Relaxed structures: Pd4In3Al

In Pd4In3Al, one In atom in 12 (next to 1 Al, 5 In and 8 Pd) was replaced by Mg or Cd. All runs used one cell of 32 atoms, in which the atoms and the lattice relaxed.

Pd4In3Al (P4/mmm), relaxed in HSEsol:
{"group": "P4/mmm", "cell": {"a": 3.112, "c": 13.357}, "sites": [["Al", "1d", 0.5, 0.5, 0.5], ["In", "1c", 0.5, 0.5, 0], ["In", "2h", 0.5, 0.5, 0.2585], ["Pd", "2g", 0, 0, 0.1279], ["Pd", "2g", 0, 0, 0.393]]}

Pd4In3Al (P4/mmm), relaxed in HSE06:
{"group": "P4/mmm", "cell": {"a": 3.142, "c": 13.504}, "sites": [["Al", "1d", 0.5, 0.5, 0.5], ["In", "1c", 0.5, 0.5, 0], ["In", "2h", 0.5, 0.5, 0.2587], ["Pd", "2g", 0, 0, 0.1281], ["Pd", "2g", 0, 0, 0.3937]]}

Mg substituting for In (next to 1 Al, 5 In and 8 Pd) in Pd4In3Al (P4/mmm), 1 in 12, relaxed in r2SCAN:
{"group": "I4mm", "cell": {"a": 6.284, "c": 26.796}, "sites": [["Al", "2a", 0, 0, 0.4983], ["Al", "2a", 0, 0, 0.9998], ["Al", "4b", 0, 0.5, 0.4992], ["In", "2a", 0, 0, 0.1205], ["In", "2a", 0, 0, 0.2521], ["In", "2a", 0, 0, 0.6204], ["In", "2a", 0, 0, 0.75], ["In", "2a", 0, 0, 0.8796], ["In", "4b", 0, 0.5, 0.1204], ["In", "4b", 0, 0.5, 0.2507], ["In", "4b", 0, 0.5, 0.3796], ["Mg", "2a", 0, 0, 0.3792], ["Pd", "8c", 0.2492, 0.2492, 0.8151], ["Pd", "8c", 0.2492, 0.2492, 0.186], ["Pd", "8c", 0.2497, 0.2497, 0.553], ["Pd", "8c", 0.25, 0.25, 0.9459]]}

Mg substituting for In (next to 1 Al, 5 In and 8 Pd) in Pd4In3Al (P4/mmm), 1 in 12, relaxed in PBEsol:
{"group": "I4mm", "cell": {"a": 6.246, "c": 26.695}, "sites": [["Al", "2a", 0, 0, 0.4984], ["Al", "2a", 0, 0, 0], ["Al", "4b", 0, 0.5, 0.4993], ["In", "2a", 0, 0, 0.1206], ["In", "2a", 0, 0, 0.2521], ["In", "2a", 0, 0, 0.6206], ["In", "2a", 0, 0, 0.7498], ["In", "2a", 0, 0, 0.8795], ["In", "4b", 0, 0.5, 0.1206], ["In", "4b", 0, 0.5, 0.2506], ["In", "4b", 0, 0.5, 0.3795], ["Mg", "2a", 0, 0, 0.379], ["Pd", "8c", 0.2489, 0.2489, 0.8149], ["Pd", "8c", 0.2491, 0.2491, 0.1861], ["Pd", "8c", 0.2495, 0.2495, 0.5531], ["Pd", "8c", 0.2497, 0.2497, 0.9459]]}

Mg substituting for In (next to 1 Al, 5 In and 8 Pd) in Pd4In3Al (P4/mmm), 1 in 12, relaxed in HSEsol:
{"group": "I4mm", "cell": {"a": 6.24, "c": 26.439}, "sites": [["Al", "2a", 0, 0, 0.4984], ["Al", "2a", 0, 0, 0], ["Al", "4b", 0, 0.5, 0.4992], ["In", "2a", 0, 0, 0.1209], ["In", "2a", 0, 0, 0.2519], ["In", "2a", 0, 0, 0.6206], ["In", "2a", 0, 0, 0.7498], ["In", "2a", 0, 0, 0.8793], ["In", "4b", 0, 0.5, 0.1208], ["In", "4b", 0, 0.5, 0.2507], ["In", "4b", 0, 0.5, 0.3793], ["Mg", "2a", 0, 0, 0.3788], ["Pd", "8c", 0.2489, 0.2489, 0.8148], ["Pd", "8c", 0.2493, 0.2493, 0.1861], ["Pd", "8c", 0.2496, 0.2496, 0.9457], ["Pd", "8c", 0.2497, 0.2497, 0.5535]]}

Mg substituting for In (next to 1 Al, 5 In and 8 Pd) in Pd4In3Al (P4/mmm), 1 in 12, relaxed in HSE06:
{"group": "I4mm", "cell": {"a": 6.3, "c": 26.726}, "sites": [["Al", "2a", 0, 0, 0.4984], ["Al", "2a", 0, 0, 0.9999], ["Al", "4b", 0, 0.5, 0.4992], ["In", "2a", 0, 0, 0.1208], ["In", "2a", 0, 0, 0.2519], ["In", "2a", 0, 0, 0.6204], ["In", "2a", 0, 0, 0.75], ["In", "2a", 0, 0, 0.8794], ["In", "4b", 0, 0.5, 0.1206], ["In", "4b", 0, 0.5, 0.2507], ["In", "4b", 0, 0.5, 0.3795], ["Mg", "2a", 0, 0, 0.379], ["Pd", "8c", 0.2493, 0.2493, 0.815], ["Pd", "8c", 0.2495, 0.2495, 0.186], ["Pd", "8c", 0.2499, 0.2499, 0.5531], ["Pd", "8c", 0.2499, 0.2499, 0.946]]}

Cd substituting for In (next to 1 Al, 5 In and 8 Pd) in Pd4In3Al (P4/mmm), 1 in 12, relaxed in r2SCAN:
{"group": "I4mm", "cell": {"a": 6.278, "c": 26.952}, "sites": [["Al", "2a", 0, 0, 0.0003], ["Al", "2a", 0, 0, 0.4989], ["Al", "4b", 0, 0.5, 0.4998], ["Cd", "2a", 0, 0, 0.3796], ["In", "2a", 0, 0, 0.1204], ["In", "2a", 0, 0, 0.2515], ["In", "2a", 0, 0, 0.6206], ["In", "2a", 0, 0, 0.7494], ["In", "2a", 0, 0, 0.8796], ["In", "4b", 0, 0.5, 0.1205], ["In", "4b", 0, 0.5, 0.2501], ["In", "4b", 0, 0.5, 0.3795], ["Pd", "8c", 0.2473, 0.2473, 0.8139], ["Pd", "8c", 0.2479, 0.2479, 0.9469], ["Pd", "8c", 0.249, 0.249, 0.1858], ["Pd", "8c", 0.2493, 0.2493, 0.5533]]}

Cd substituting for In (next to 1 Al, 5 In and 8 Pd) in Pd4In3Al (P4/mmm), 1 in 12, relaxed in PBEsol:
{"group": "I4mm", "cell": {"a": 6.238, "c": 26.847}, "sites": [["Al", "2a", 0, 0, 0.0003], ["Al", "2a", 0, 0, 0.4987], ["Al", "4b", 0, 0.5, 0.4998], ["Cd", "2a", 0, 0, 0.3795], ["In", "2a", 0, 0, 0.1204], ["In", "2a", 0, 0, 0.2516], ["In", "2a", 0, 0, 0.6207], ["In", "2a", 0, 0, 0.7495], ["In", "2a", 0, 0, 0.8795], ["In", "4b", 0, 0.5, 0.1206], ["In", "4b", 0, 0.5, 0.2501], ["In", "4b", 0, 0.5, 0.3794], ["Pd", "8c", 0.2475, 0.2475, 0.8139], ["Pd", "8c", 0.2479, 0.2479, 0.9468], ["Pd", "8c", 0.2489, 0.2489, 0.1859], ["Pd", "8c", 0.2492, 0.2492, 0.5533]]}

Cd substituting for In (next to 1 Al, 5 In and 8 Pd) in Pd4In3Al (P4/mmm), 1 in 12, relaxed in HSEsol:
{"group": "I4mm", "cell": {"a": 6.235, "c": 26.562}, "sites": [["Al", "2a", 0, 0, 0.0003], ["Al", "2a", 0, 0, 0.4987], ["Al", "4b", 0, 0.5, 0.4998], ["Cd", "2a", 0, 0, 0.3793], ["In", "2a", 0, 0, 0.1208], ["In", "2a", 0, 0, 0.2515], ["In", "2a", 0, 0, 0.6208], ["In", "2a", 0, 0, 0.7494], ["In", "2a", 0, 0, 0.8793], ["In", "4b", 0, 0.5, 0.1208], ["In", "4b", 0, 0.5, 0.2501], ["In", "4b", 0, 0.5, 0.3792], ["Pd", "8c", 0.2472, 0.2472, 0.8138], ["Pd", "8c", 0.2476, 0.2476, 0.9466], ["Pd", "8c", 0.2491, 0.2491, 0.1859], ["Pd", "8c", 0.2493, 0.2493, 0.5538]]}

Cd substituting for In (next to 1 Al, 5 In and 8 Pd) in Pd4In3Al (P4/mmm), 1 in 12, relaxed in HSE06:
{"group": "I4mm", "cell": {"a": 6.296, "c": 26.867}, "sites": [["Al", "2a", 0, 0, 0.0004], ["Al", "2a", 0, 0, 0.4988], ["Al", "4b", 0, 0.5, 0.4998], ["Cd", "2a", 0, 0, 0.3795], ["In", "2a", 0, 0, 0.1206], ["In", "2a", 0, 0, 0.2515], ["In", "2a", 0, 0, 0.6206], ["In", "2a", 0, 0, 0.7493], ["In", "2a", 0, 0, 0.8794], ["In", "4b", 0, 0.5, 0.1206], ["In", "4b", 0, 0.5, 0.2501], ["In", "4b", 0, 0.5, 0.3793], ["Pd", "8c", 0.2469, 0.2469, 0.8137], ["Pd", "8c", 0.2474, 0.2474, 0.947], ["Pd", "8c", 0.2491, 0.2491, 0.1859], ["Pd", "8c", 0.2493, 0.2493, 0.5534]]}
